Relaxed structures: CaO

In CaO, one Ca atom in 27 was replaced by Sr, Ag or In. All runs used one cell of 54 atoms, in which the atoms and the lattice relaxed.

CaO (Fm-3m), relaxed in r2SCAN+D4:
{"group": "Fm-3m", "cell": {"a": 4.784}, "sites": [["Ca", "4a", 0, 0, 0], ["O", "4b", 0, 0, 0.5]]}

CaO (Fm-3m), relaxed in HSEsol:
{"group": "Fm-3m", "cell": {"a": 4.753}, "sites": [["Ca", "4a", 0, 0, 0], ["O", "4b", 0, 0, 0.5]]}

Sr substituting for Ca in CaO (Fm-3m), 1 in 27, relaxed in r2SCAN:
{"group": "Fm-3m", "cell": {"a": 14.429}, "sites": [["Ca", "24e", 0, 0, 0.3338], ["Ca", "32f", 0.1666, 0.1666, 0.3334], ["Ca", "48h", 0, 0.1676, 0.1676], ["O", "4b", 0, 0, 0.5], ["O", "24e", 0, 0, 0.1716], ["O", "32f", 0.1667, 0.1667, 0.1667], ["O", "48i", 0, 0.1669, 0.3331], ["Sr", "4a", 0, 0, 0]]}

Sr substituting for Ca in CaO (Fm-3m), 1 in 27, relaxed in PBEsol:
{"group": "Fm-3m", "cell": {"a": 14.345}, "sites": [["Ca", "24e", 0, 0, 0.3338], ["Ca", "32f", 0.1666, 0.1666, 0.3334], ["Ca", "48h", 0, 0.1676, 0.1676], ["O", "4b", 0, 0, 0.5], ["O", "24e", 0, 0, 0.1715], ["O", "32f", 0.1667, 0.1667, 0.1667], ["O", "48i", 0, 0.1669, 0.3331], ["Sr", "4a", 0, 0, 0]]}

Sr substituting for Ca in CaO (Fm-3m), 1 in 27, relaxed in r2SCAN+D4:
{"group": "Fm-3m", "cell": {"a": 14.396}, "sites": [["Ca", "24e", 0, 0, 0.3338], ["Ca", "32f", 0.1666, 0.1666, 0.3334], ["Ca", "48h", 0, 0.1676, 0.1676], ["O", "4b", 0, 0, 0.5], ["O", "24e", 0, 0, 0.1716], ["O", "32f", 0.1667, 0.1667, 0.1667], ["O", "48i", 0, 0.1669, 0.3331], ["Sr", "4a", 0, 0, 0]]}

Sr substituting for Ca in CaO (Fm-3m), 1 in 27, relaxed in HSEsol:
{"group": "Fm-3m", "cell": {"a": 14.301}, "sites": [["Ca", "24e", 0, 0, 0.3338], ["Ca", "32f", 0.1666, 0.1666, 0.3334], ["Ca", "48h", 0, 0.1676, 0.1676], ["O", "4b", 0, 0, 0.5], ["O", "24e", 0, 0, 0.1715], ["O", "32f", 0.1667, 0.1667, 0.1667], ["O", "48i", 0, 0.1669, 0.3331], ["Sr", "4a", 0, 0, 0]]}

Sr substituting for Ca in CaO (Fm-3m), 1 in 27, relaxed in HSE06:
{"group": "Fm-3m", "cell": {"a": 14.437}, "sites": [["Ca", "24e", 0, 0, 0.3337], ["Ca", "32f", 0.1666, 0.1666, 0.3334], ["Ca", "48h", 0, 0.1676, 0.1676], ["O", "4b", 0, 0, 0.5], ["O", "24e", 0, 0, 0.1714], ["O", "32f", 0.1667, 0.1667, 0.1667], ["O", "48i", 0, 0.1669, 0.3331], ["Sr", "4a", 0, 0, 0]]}

Ag substituting for Ca in CaO (Fm-3m), 1 in 27, spin-polarized, relaxed in r2SCAN:
{"group": "Fm-3m", "cell": {"a": 14.37}, "sites": [["Ag", "4a", 0, 0, 0], ["Ca", "24e", 0, 0, 0.3339], ["Ca", "32f", 0.1666, 0.1666, 0.3334], ["Ca", "48h", 0, 0.1658, 0.1658], ["O", "4b", 0, 0, 0.5], ["O", "24e", 0, 0, 0.1701], ["O", "32f", 0.1664, 0.1664, 0.1664], ["O", "48i", 0, 0.1666, 0.3334]]}

Ag substituting for Ca in CaO (Fm-3m), 1 in 27, spin-polarized, relaxed in PBEsol:
{"group": "Fm-3m", "cell": {"a": 14.285}, "sites": [["Ag", "4a", 0, 0, 0], ["Ca", "24e", 0, 0, 0.3338], ["Ca", "32f", 0.1666, 0.1666, 0.3334], ["Ca", "48h", 0, 0.1658, 0.1658], ["O", "4b", 0, 0, 0.5], ["O", "24e", 0, 0, 0.1703], ["O", "32f", 0.1664, 0.1664, 0.1664], ["O", "48i", 0, 0.1666, 0.3334]]}

Ag substituting for Ca in CaO (Fm-3m), 1 in 27, spin-polarized, relaxed in r2SCAN+D4:
{"group": "Fm-3m", "cell": {"a": 14.336}, "sites": [["Ag", "4a", 0, 0, 0], ["Ca", "24e", 0, 0, 0.3339], ["Ca", "32f", 0.1666, 0.1666, 0.3334], ["Ca", "48h", 0, 0.1658, 0.1658], ["O", "4b", 0, 0, 0.5], ["O", "24e", 0, 0, 0.1701], ["O", "32f", 0.1664, 0.1664, 0.1664], ["O", "48i", 0, 0.1666, 0.3334]]}

In substituting for Ca in CaO (Fm-3m), 1 in 27, spin-polarized, relaxed in r2SCAN:
{"group": "Fm-3m", "cell": {"a": 14.403}, "sites": [["Ca", "24e", 0, 0, 0.3341], ["Ca", "32f", 0.1666, 0.1666, 0.3334], ["Ca", "48h", 0, 0.1667, 0.1667], ["In", "4a", 0, 0, 0], ["O", "4b", 0, 0, 0.5], ["O", "24e", 0, 0, 0.1709], ["O", "32f", 0.1666, 0.1666, 0.1666], ["O", "48i", 0, 0.1667, 0.3333]]}

In substituting for Ca in CaO (Fm-3m), 1 in 27, spin-polarized, relaxed in PBEsol:
{"group": "Fm-3m", "cell": {"a": 14.321}, "sites": [["Ca", "24e", 0, 0, 0.3341], ["Ca", "32f", 0.1666, 0.1666, 0.3334], ["Ca", "48h", 0, 0.1667, 0.1667], ["In", "4a", 0, 0, 0], ["O", "4b", 0, 0, 0.5], ["O", "24e", 0, 0, 0.1712], ["O", "32f", 0.1666, 0.1666, 0.1666], ["O", "48i", 0, 0.1667, 0.3333]]}

In substituting for Ca in CaO (Fm-3m), 1 in 27, spin-polarized, relaxed in r2SCAN+D4:
{"group": "Fm-3m", "cell": {"a": 14.37}, "sites": [["Ca", "24e", 0, 0, 0.3341], ["Ca", "32f", 0.1666, 0.1666, 0.3334], ["Ca", "48h", 0, 0.1667, 0.1667], ["In", "4a", 0, 0, 0], ["O", "4b", 0, 0, 0.5], ["O", "24e", 0, 0, 0.171], ["O", "32f", 0.1666, 0.1666, 0.1666], ["O", "48i", 0, 0.1667, 0.3333]]}

In substituting for Ca in CaO (Fm-3m), 1 in 27, spin-polarized, relaxed in HSEsol:
{"group": "Fm-3m", "cell": {"a": 14.276}, "sites": [["Ca", "24e", 0, 0, 0.3341], ["Ca", "32f", 0.1666, 0.1666, 0.3334], ["Ca", "48h", 0, 0.1667, 0.1667], ["In", "4a", 0, 0, 0], ["O", "4b", 0, 0, 0.5], ["O", "24e", 0, 0, 0.1705], ["O", "32f", 0.1666, 0.1666, 0.1666], ["O", "48i", 0, 0.1667, 0.3333]]}

In substituting for Ca in CaO (Fm-3m), 1 in 27, spin-polarized, relaxed in HSE06:
{"group": "Fm-3m", "cell": {"a": 14.413}, "sites": [["Ca", "24e", 0, 0, 0.3341], ["Ca", "32f", 0.1666, 0.1666, 0.3334], ["Ca", "48h", 0, 0.1667, 0.1667], ["In", "4a", 0, 0, 0], ["O", "4b", 0, 0, 0.5], ["O", "24e", 0, 0, 0.1705], ["O", "32f", 0.1666, 0.1666, 0.1666], ["O", "48i", 0, 0.1667, 0.3333]]}
